Relaxed structures: Ge2SSe

Sheets with different numbers of (001) layers were taken from layered Ge2SSe, stacked as in the bulk. Indices refer to the conventional cell of the ordered crystal (P21/m). Each sheet stands free in vacuum, and its atoms and in-plane lattice relaxed.

A sheet of Ge2SSe (P21/m), 2 layers, relaxed in rev-vdW-DF2 (VASP):
8
Lattice="3.8012 0 0 0 4.3412 0 0 0 20.9195" pbc="T T F"
Ge 0.95 3.897 6.553
Se 2.851 2.131 6.654
S 0.95 4.303 8.935
Ge 2.851 1.566 9.182
Ge 0.95 2.658 11.737
S 2.851 4.262 11.984
Se 0.95 2.093 14.266
Ge 2.851 0.327 14.366
